Relaxed structures: NiF3

The outermost plane of F on both faces of a (11-20) film of NiF3 was replaced by H, Cl or Br. The film has 32 atoms in its cell. They relaxed, at the in-plane lattice that an earlier step gave it.

A (11-20) film of NiF3, about 10 Å thick, spin-polarized, relaxed in PBEsol:
32
Lattice="7.0049 0.0009 0 -0.4496 5.0897 0 0 0 22.0025" pbc="T T F"
F 6.447 1.235 6.347
F 3.612 3.856 6.346
F 1.526 2.546 6.768
Ni -0.211 2.512 7.441
Ni 3.264 2.579 7.441
F 5.029 2.545 7.996
F 2.988 0.949 8.223
F 0.065 4.142 8.223
F 0.351 1.578 8.981
F 2.702 3.512 8.981
F 5.255 0.001 9.172
Ni 3.502 0.023 9.801
Ni 6.556 5.068 9.801
F 1.75 0 10.43
F 3.817 1.618 10.66
F 6.241 3.473 10.66
F 6.466 0.928 11.342
F 3.592 4.163 11.342
F 1.528 2.545 11.573
Ni 6.78 2.523 12.201
Ni 3.277 2.568 12.201
F 5.028 2.546 12.83
F 2.927 0.967 13.022
F 0.126 4.123 13.022
F 0.29 1.597 13.779
F 2.763 3.493 13.779
F 5.254 0.001 14.007
Ni 3.489 0.033 14.561
Ni -0.436 5.056 14.561
F 1.302 5.089 15.235
F 3.836 1.312 15.656
F 6.221 3.78 15.657

A (11-20) film of NiF3, about 10 Å thick, spin-polarized, relaxed in r2SCAN:
32
Lattice="7.0049 0.0009 0 -0.4496 5.0897 0 0 0 22.0025" pbc="T T F"
F 6.453 1.18 6.394
F 3.606 3.902 6.394
F 1.529 2.541 6.75
Ni -0.205 2.502 7.431
Ni 3.261 2.579 7.431
F 5.029 2.541 7.975
F 2.973 0.962 8.221
F 0.085 4.116 8.217
F 0.35 1.561 8.977
F 2.713 3.524 8.978
F 5.276 0.002 9.171
Ni 3.503 0.022 9.8
Ni -0.447 5.064 9.802
F 1.281 5.081 10.434
F 3.817 1.598 10.648
F 6.233 3.481 10.65
F 6.466 0.948 11.354
F 3.6 4.155 11.352
F 1.547 2.554 11.569
Ni 6.78 2.524 12.202
Ni 3.275 2.571 12.201
F 5.006 2.544 12.831
F 2.928 0.985 13.025
F 0.115 4.111 13.025
F 0.305 1.583 13.781
F 2.743 3.519 13.786
F 5.253 0.005 14.027
Ni 3.483 0.043 14.572
Ni -0.433 5.056 14.571
F 1.749 0.005 15.253
F 3.829 1.366 15.608
F 6.227 3.734 15.608

A (11-20) film of NiF3, about 10 Å thick, with H for the outermost F, spin-polarized, relaxed in PBEsol:
32
Lattice="7.0049 0.0009 0 -0.4496 5.0897 0 0 0 22.3145" pbc="T T F"
F 1.526 2.545 6.882
H 6.786 1.146 7.077
H 3.271 3.945 7.077
F 5.029 2.546 7.334
Ni -0.164 2.445 7.656
Ni 3.217 2.646 7.656
F 3.083 0.835 8.309
F -0.031 4.255 8.309
F 0.38 1.63 9.204
F 2.672 3.46 9.204
F 5.254 0.001 9.326
Ni 3.498 0.019 9.968
Ni -0.446 5.071 9.968
F 1.751 0 10.591
F 3.816 1.65 10.787
F 6.242 3.441 10.787
F 6.467 0.896 11.528
F 3.591 4.195 11.528
F 1.526 2.545 11.724
Ni -0.221 2.526 12.346
Ni 3.274 2.564 12.346
F 5.029 2.546 12.988
F 2.897 0.915 13.111
F 0.156 4.175 13.111
F 0.194 1.71 14.005
F 2.859 3.38 14.005
Ni 3.442 0.101 14.658
Ni -0.389 4.989 14.658
F 5.254 0.001 14.98
H 3.497 1.4 15.238
H 6.562 3.691 15.238
F 1.751 0 15.432

A (11-20) film of NiF3, about 10 Å thick, with H for the outermost F, spin-polarized, relaxed in r2SCAN:
32
Lattice="7.0049 0.0009 0 -0.4496 5.0897 0 0 0 22.3145" pbc="T T F"
F 1.526 2.545 6.836
H 6.759 1.166 7.003
H 3.298 3.925 7.003
F 5.029 2.546 7.477
Ni -0.145 2.432 7.636
Ni 3.198 2.658 7.636
F 3.046 0.873 8.336
F 0.007 4.217 8.337
F 0.378 1.599 9.201
F 2.675 3.491 9.201
F 5.254 0.001 9.329
Ni 3.495 0.031 9.972
Ni -0.442 5.059 9.972
F 1.751 0 10.604
F 3.819 1.647 10.786
F 6.238 3.444 10.786
F 6.463 0.899 11.529
F 3.595 4.192 11.529
F 1.527 2.545 11.711
Ni -0.217 2.514 12.343
Ni 3.27 2.576 12.343
F 5.028 2.545 12.985
F 2.9 0.946 13.113
F 0.153 4.144 13.114
F 0.232 1.672 13.978
F 2.821 3.418 13.978
Ni 3.423 0.113 14.678
Ni -0.37 4.977 14.678
F 5.254 0.001 14.838
H 3.523 1.38 15.311
H 6.535 3.711 15.312
F 1.751 0 15.479

A (11-20) film of NiF3, about 10 Å thick, with Cl for the outermost F, spin-polarized, relaxed in PBEsol:
32
Lattice="7.0049 0.0009 0 -0.4496 5.0897 0 0 0 22.3145" pbc="T T F"
Cl 3.407 0.928 5.439
Cl 2.066 4.24 5.951
F 1.025 2.299 6.833
F 4.881 2.793 7.089
Ni 2.969 2.503 7.351
Ni 6.499 2.489 7.982
F 3.031 0.86 8.282
F -0.014 4.243 8.417
F 2.814 3.468 8.972
F 5.322 0.168 9.312
F 0.486 1.631 9.266
Ni 3.516 0.002 9.895
Ni 0.031 0.007 10.034
F 1.321 5.004 10.589
F 3.77 1.637 10.752
F 6.202 3.479 10.844
F 3.631 4.157 11.471
F 6.513 0.909 11.562
F 1.507 2.631 11.725
Ni 3.247 2.538 12.281
Ni 6.767 2.544 12.419
F 2.792 0.915 13.049
F 4.961 2.379 13.003
F 0.014 4.167 13.343
F 2.842 3.392 13.898
F 0.247 1.686 14.033
Ni 3.783 0.058 14.332
Ni 0.309 0.042 14.964
F 4.952 4.843 15.225
F 2.253 0.246 15.482
Cl 0.762 3.395 16.364
Cl -0.129 1.617 16.875

A (11-20) film of NiF3, about 10 Å thick, with Cl for the outermost F, spin-polarized, relaxed in r2SCAN:
32
Lattice="7.0049 0.0009 0 -0.4496 5.0897 0 0 0 22.3145" pbc="T T F"
Cl 3.464 0.863 5.328
Cl 1.992 4.284 5.832
F 1.017 2.281 6.826
F 4.85 2.809 7.101
Ni 2.935 2.497 7.38
Ni 6.482 2.471 7.994
F 3.08 0.843 8.287
F 0.033 4.23 8.427
F 2.835 3.472 9.007
F 5.385 0.189 9.313
F 0.516 1.609 9.281
Ni 3.077 5.084 9.909
Ni 0.052 0.006 10.031
F 1.289 4.992 10.623
F 3.768 1.627 10.759
F 6.19 3.48 10.806
F 3.643 4.156 11.508
F 6.514 0.92 11.555
F 1.539 2.643 11.691
Ni 3.226 2.539 12.283
Ni 6.756 2.552 12.406
F 2.762 0.936 13.034
F 4.897 2.357 13.002
F -0.007 4.163 13.307
F 2.795 3.405 13.887
F 0.198 1.702 14.027
Ni 3.8 0.075 14.32
Ni 0.342 0.048 14.934
F 4.983 4.827 15.213
F 2.261 0.265 15.489
Cl 0.836 3.351 16.482
Cl 6.818 1.684 16.986

A (11-20) film of NiF3, about 10 Å thick, with Br for the outermost F, spin-polarized, relaxed in PBEsol:
32
Lattice="7.0049 0.0009 0 -0.4496 5.0897 0 0 0 22.3145" pbc="T T F"
Br 4.833 0.751 4.132
Br 2.919 1.537 5.172
F 1.274 2.545 6.79
F 4.946 2.617 7.312
Ni 3.082 2.437 7.52
Ni 6.705 2.647 7.846
F 3.011 0.723 8.253
F 0.031 4.386 8.34
F 2.728 3.411 9.071
F 0.426 1.688 9.222
F 5.27 0.047 9.309
Ni 3.059 5.054 9.926
Ni 0.01 0.047 10.022
F 1.327 5.063 10.591
F 3.808 1.602 10.736
F 6.232 3.493 10.824
F 3.601 4.143 11.49
F 6.475 0.944 11.579
F 1.501 2.572 11.724
Ni 3.268 2.498 12.293
Ni 6.774 2.582 12.388
F 5.013 2.5 13.005
F 2.851 0.857 13.092
F 0.1 4.224 13.243
F 2.797 3.249 13.975
F 0.267 1.822 14.062
Ni 3.128 4.989 14.469
Ni 0.196 0.109 14.795
F 4.887 5.018 15.002
F 2.003 0 15.524
Br 0.359 1.008 17.143
Br 5.449 1.795 18.182

A (11-20) film of NiF3, about 10 Å thick, with Br for the outermost F, spin-polarized, relaxed in r2SCAN:
32
Lattice="7.0049 0.0009 0 -0.4496 5.0897 0 0 0 22.3145" pbc="T T F"
Br 4.748 0.718 4.192
Br 2.745 1.421 5.083
F 1.08 2.44 6.827
F 4.847 2.748 7.165
Ni 2.955 2.451 7.458
Ni 6.536 2.525 7.974
F 3.068 0.742 8.241
F 0.042 4.283 8.417
F 2.832 3.422 9.062
F 5.382 0.181 9.316
F 0.525 1.639 9.269
Ni 3.078 5.063 9.918
Ni 0.049 0.027 10.031
F 1.285 5.004 10.623
F 3.773 1.616 10.752
F 6.194 3.483 10.794
F 3.639 4.153 11.521
F 6.51 0.93 11.563
F 1.543 2.631 11.691
Ni 3.228 2.519 12.284
Ni 6.755 2.573 12.396
F 2.752 0.906 13.045
F 4.901 2.365 12.998
F -0.004 4.213 13.253
F 2.786 3.352 13.897
F 0.21 1.803 14.074
Ni 3.747 0.021 14.34
Ni 0.323 0.094 14.856
F 4.986 4.888 15.15
F 2.197 0.106 15.488
Br 0.533 1.124 17.231
Br 5.534 1.828 18.123
